Relaxed structures: YBiO2I2

In a sheet of YBiO2I2, one I atom in 8 (next to 1 Bi, 4 I, 4 O and 4 Y) was replaced by Se, Br or Te. All runs used one cell of 24 atoms, in which the atoms and the in-plane lattice relaxed.

A sheet of YBiO2I2, relaxed in r2SCAN:
24
Lattice="7.9404 0 0 0 7.9404 0 0 0 19.1532" pbc="T T F"
I 1.985 1.985 6.52
I 5.955 1.985 6.52
I 1.985 5.955 6.52
I 5.955 5.955 6.52
Y 0 0 8.413
Y 3.97 0 8.413
Y 0 3.97 8.413
Y 3.97 3.97 8.413
O 1.985 0 9.482
O 5.955 0 9.482
O 0 1.985 9.482
O 3.97 1.985 9.482
O 1.985 3.97 9.482
O 5.955 3.97 9.482
O 0 5.955 9.482
O 3.97 5.955 9.482
Bi 1.985 1.985 10.715
Bi 5.955 1.985 10.715
Bi 1.985 5.955 10.715
Bi 5.955 5.955 10.715
I 0 0 12.604
I 3.97 0 12.604
I 0 3.97 12.604
I 3.97 3.97 12.604

A sheet of YBiO2I2, relaxed in PBEsol:
24
Lattice="7.8648 0 0 0 7.8648 0 0 0 19.1532" pbc="T T F"
I 1.966 1.966 6.549
I 5.899 1.966 6.549
I 1.966 5.899 6.549
I 5.899 5.899 6.549
Y 0 0 8.409
Y 3.932 0 8.409
Y 0 3.932 8.409
Y 3.932 3.932 8.409
O 1.966 0 9.478
O 5.899 0 9.478
O 0 1.966 9.478
O 3.932 1.966 9.478
O 1.966 3.932 9.478
O 5.899 3.932 9.478
O 0 5.899 9.478
O 3.932 5.899 9.478
Bi 1.966 1.966 10.723
Bi 5.899 1.966 10.723
Bi 1.966 5.899 10.723
Bi 5.899 5.899 10.723
I 0 0 12.577
I 3.932 0 12.577
I 0 3.932 12.577
I 3.932 3.932 12.577

A sheet of YBiO2I2, relaxed in r2SCAN+D3(BJ):
24
Lattice="7.9093 0 0 0 7.9093 0 0 0 19.1532" pbc="T T F"
I 1.977 1.977 6.523
I 5.932 1.977 6.523
I 1.977 5.932 6.523
I 5.932 5.932 6.523
Y 0 0 8.409
Y 3.955 0 8.409
Y 0 3.955 8.409
Y 3.955 3.955 8.409
O 1.977 0 9.482
O 5.932 0 9.482
O 0 1.977 9.482
O 3.955 1.977 9.482
O 1.977 3.955 9.482
O 5.932 3.955 9.482
O 0 5.932 9.482
O 3.955 5.932 9.482
Bi 1.977 1.977 10.717
Bi 5.932 1.977 10.717
Bi 1.977 5.932 10.717
Bi 5.932 5.932 10.717
I 0 0 12.601
I 3.955 0 12.601
I 0 3.955 12.601
I 3.955 3.955 12.601

Se substituting for I (next to 1 Bi, 4 I, 4 O and 4 Y) in a sheet of YBiO2I2, 1 in 8, spin-polarized, relaxed in r2SCAN:
24
Lattice="7.9233 0 0 0 7.9233 0 0 0 19.1532" pbc="T T F"
I 5.942 1.981 6.465
I 1.981 5.942 6.465
I 5.942 5.942 6.492
Se 1.981 1.981 7.007
Y 0.006 0.006 8.38
Y 3.956 0.006 8.38
Y 0.006 3.956 8.38
Y 3.956 3.956 8.38
O 5.942 0.005 9.454
O 3.966 1.981 9.479
O 7.919 1.981 9.479
O 1.981 3.966 9.479
O 5.942 3.957 9.454
O 0.005 5.942 9.454
O 3.957 5.942 9.454
O 1.981 7.919 9.479
Bi 1.981 1.981 10.725
Bi 5.942 1.981 10.698
Bi 1.981 5.942 10.698
Bi 5.942 5.942 10.676
I -0.001 -0.001 12.596
I 3.962 -0.001 12.596
I -0.001 3.962 12.596
I 3.962 3.962 12.596

Se substituting for I (next to 1 Bi, 4 I, 4 O and 4 Y) in a sheet of YBiO2I2, 1 in 8, spin-polarized, relaxed in PBEsol:
24
Lattice="7.8321 0 0 0 7.8321 0 0 0 19.1532" pbc="T T F"
I 5.874 1.958 6.491
I 1.958 5.874 6.491
I 5.874 5.874 6.518
Se 1.958 1.958 7.042
Y 0.014 0.014 8.36
Y 3.902 0.014 8.36
Y 0.014 3.902 8.36
Y 3.902 3.902 8.36
O 5.874 0.008 9.444
O 5.874 3.908 9.444
O 0.008 5.874 9.444
O 3.908 5.874 9.444
O 3.927 1.958 9.487
O 7.822 1.958 9.487
O 1.958 3.927 9.487
O 1.958 7.822 9.487
Bi 1.958 1.958 10.722
Bi 5.874 1.958 10.704
Bi 1.958 5.874 10.704
Bi 5.874 5.874 10.659
I 3.919 3.919 12.591
I 7.83 3.919 12.591
I 3.919 7.83 12.591
I 7.83 7.83 12.591

Se substituting for I (next to 1 Bi, 4 I, 4 O and 4 Y) in a sheet of YBiO2I2, 1 in 8, spin-polarized, relaxed in r2SCAN+D3(BJ):
24
Lattice="7.8923 0 0 0 7.8923 0 0 0 19.1532" pbc="T T F"
I 5.919 1.973 6.469
I 1.973 5.919 6.469
I 5.919 5.919 6.497
Se 1.973 1.973 7.008
Y 0.005 0.005 8.376
Y 3.941 0.005 8.376
Y 0.005 3.941 8.376
Y 3.941 3.941 8.376
O 5.919 0.005 9.455
O 3.951 1.973 9.479
O 7.888 1.973 9.479
O 5.919 3.941 9.455
O 1.973 3.951 9.479
O 0.005 5.919 9.455
O 3.941 5.919 9.455
O 1.973 7.888 9.479
Bi 1.973 1.973 10.726
Bi 5.919 1.973 10.7
Bi 1.973 5.919 10.7
Bi 5.919 5.919 10.679
I 3.947 3.947 12.594
I 7.891 3.947 12.594
I 3.947 7.891 12.594
I 7.891 7.891 12.594

Br substituting for I (next to 1 Bi, 4 I, 4 O and 4 Y) in a sheet of YBiO2I2, 1 in 8, relaxed in r2SCAN:
24
Lattice="7.912 0 0 0 7.912 0 0 0 19.1532" pbc="T T F"
I 5.934 1.978 6.482
I 1.978 5.934 6.482
I 5.934 5.934 6.501
Br 1.978 1.978 6.795
Y 0.008 0.008 8.396
Y 3.948 0.008 8.396
Y 0.008 3.948 8.396
Y 3.948 3.948 8.396
O 5.934 0.002 9.462
O 3.961 1.978 9.48
O 7.907 1.978 9.48
O 1.978 3.961 9.48
O 5.934 3.954 9.462
O 0.002 5.934 9.462
O 3.954 5.934 9.462
O 1.978 7.907 9.48
Bi 1.978 1.978 10.717
Bi 5.934 1.978 10.712
Bi 1.978 5.934 10.712
Bi 5.934 5.934 10.694
I -0.001 -0.001 12.604
I 3.957 -0.001 12.604
I -0.001 3.957 12.604
I 3.957 3.957 12.604

Br substituting for I (next to 1 Bi, 4 I, 4 O and 4 Y) in a sheet of YBiO2I2, 1 in 8, relaxed in PBEsol:
24
Lattice="7.8383 0 0 0 7.8383 0 0 0 19.1532" pbc="T T F"
I 5.879 1.96 6.515
I 1.96 5.879 6.515
I 5.879 5.879 6.532
Br 1.96 1.96 6.811
Y 0.008 0.008 8.392
Y 3.911 0.008 8.392
Y 0.008 3.911 8.392
Y 3.911 3.911 8.392
O 5.879 0.002 9.459
O 3.924 1.96 9.477
O 7.834 1.96 9.477
O 1.96 3.924 9.477
O 5.879 3.917 9.459
O 0.002 5.879 9.459
O 3.917 5.879 9.459
O 1.96 7.834 9.477
Bi 1.96 1.96 10.725
Bi 5.879 1.96 10.72
Bi 1.96 5.879 10.72
Bi 5.879 5.879 10.702
I 3.92 3.92 12.578
I 7.837 3.92 12.578
I 3.92 7.837 12.578
I 7.837 7.837 12.578

Br substituting for I (next to 1 Bi, 4 I, 4 O and 4 Y) in a sheet of YBiO2I2, 1 in 8, relaxed in r2SCAN+D3(BJ):
24
Lattice="7.8811 0 0 0 7.8811 0 0 0 19.1532" pbc="T T F"
I 5.911 1.97 6.485
I 1.97 5.911 6.485
I 5.911 5.911 6.506
Br 1.97 1.97 6.796
Y 0.008 0.008 8.392
Y 3.933 0.008 8.392
Y 0.008 3.933 8.392
Y 3.933 3.933 8.392
O 5.911 0.002 9.462
O 3.946 1.97 9.48
O 7.876 1.97 9.48
O 1.97 3.946 9.48
O 5.911 3.938 9.462
O 0.002 5.911 9.462
O 3.938 5.911 9.462
O 1.97 7.876 9.48
Bi 1.97 1.97 10.719
Bi 5.911 1.97 10.715
Bi 1.97 5.911 10.715
Bi 5.911 5.911 10.696
I -0.001 -0.001 12.602
I 3.941 -0.001 12.602
I -0.001 3.941 12.602
I 3.941 3.941 12.602

Te substituting for I (next to 1 Bi, 4 I, 4 O and 4 Y) in a sheet of YBiO2I2, 1 in 8, spin-polarized, relaxed in r2SCAN:
24
Lattice="7.8997 0 0 0 7.8997 0 0 0 19.1532" pbc="T T F"
Te 1.975 1.975 6.397
I 5.925 1.975 6.452
I 1.975 5.925 6.452
I 5.925 5.925 6.523
Y 0.012 0.012 8.416
Y 3.938 0.012 8.416
Y 0.012 3.938 8.416
Y 3.938 3.938 8.416
O 5.925 0.008 9.482
O 3.956 1.975 9.501
O 7.894 1.975 9.501
O 5.925 3.942 9.482
O 1.975 3.956 9.501
O 0.008 5.925 9.482
O 3.942 5.925 9.482
O 1.975 7.894 9.501
Bi 1.975 1.975 10.736
Bi 5.925 1.975 10.74
Bi 1.975 5.925 10.74
Bi 5.925 5.925 10.708
I -0.001 -0.001 12.629
I 3.951 -0.001 12.629
I -0.001 3.951 12.629
I 3.951 3.951 12.629

Te substituting for I (next to 1 Bi, 4 I, 4 O and 4 Y) in a sheet of YBiO2I2, 1 in 8, spin-polarized, relaxed in PBEsol:
24
Lattice="7.8223 0 0 0 7.8223 0 0 0 19.1532" pbc="T T F"
Te 1.956 1.956 6.425
I 5.867 1.956 6.477
I 1.956 5.867 6.477
I 5.867 5.867 6.552
Y 0.011 0.011 8.412
Y 3.9 0.011 8.412
Y 0.011 3.9 8.412
Y 3.9 3.9 8.412
O 5.867 0.008 9.479
O 3.917 1.956 9.497
O 7.816 1.956 9.497
O 1.956 3.917 9.497
O 5.867 3.903 9.479
O 0.008 5.867 9.479
O 3.903 5.867 9.479
O 1.956 7.816 9.497
Bi 1.956 1.956 10.743
Bi 5.867 5.867 10.716
Bi 5.867 1.956 10.75
Bi 1.956 5.867 10.75
I 3.912 3.912 12.605
I 7.821 3.912 12.605
I 3.912 7.821 12.605
I 7.821 7.821 12.605

Te substituting for I (next to 1 Bi, 4 I, 4 O and 4 Y) in a sheet of YBiO2I2, 1 in 8, spin-polarized, relaxed in r2SCAN+D3(BJ):
24
Lattice="7.8685 0 0 0 7.8685 0 0 0 19.1532" pbc="T T F"
Te 1.967 1.967 6.4
I 5.901 1.967 6.454
I 1.967 5.901 6.454
I 5.901 5.901 6.525
Y 0.011 0.011 8.413
Y 3.923 0.011 8.413
Y 0.011 3.923 8.413
Y 3.923 3.923 8.413
O 5.901 0.008 9.482
O 3.94 1.967 9.5
O 7.862 1.967 9.5
O 1.967 3.94 9.5
O 5.901 3.927 9.482
O 0.008 5.901 9.482
O 3.927 5.901 9.482
O 1.967 7.862 9.5
Bi 1.967 1.967 10.738
Bi 5.901 1.967 10.743
Bi 1.967 5.901 10.743
Bi 5.901 5.901 10.71
I 3.935 3.935 12.628
I 7.867 3.935 12.628
I 3.935 7.867 12.628
I 7.867 7.867 12.628
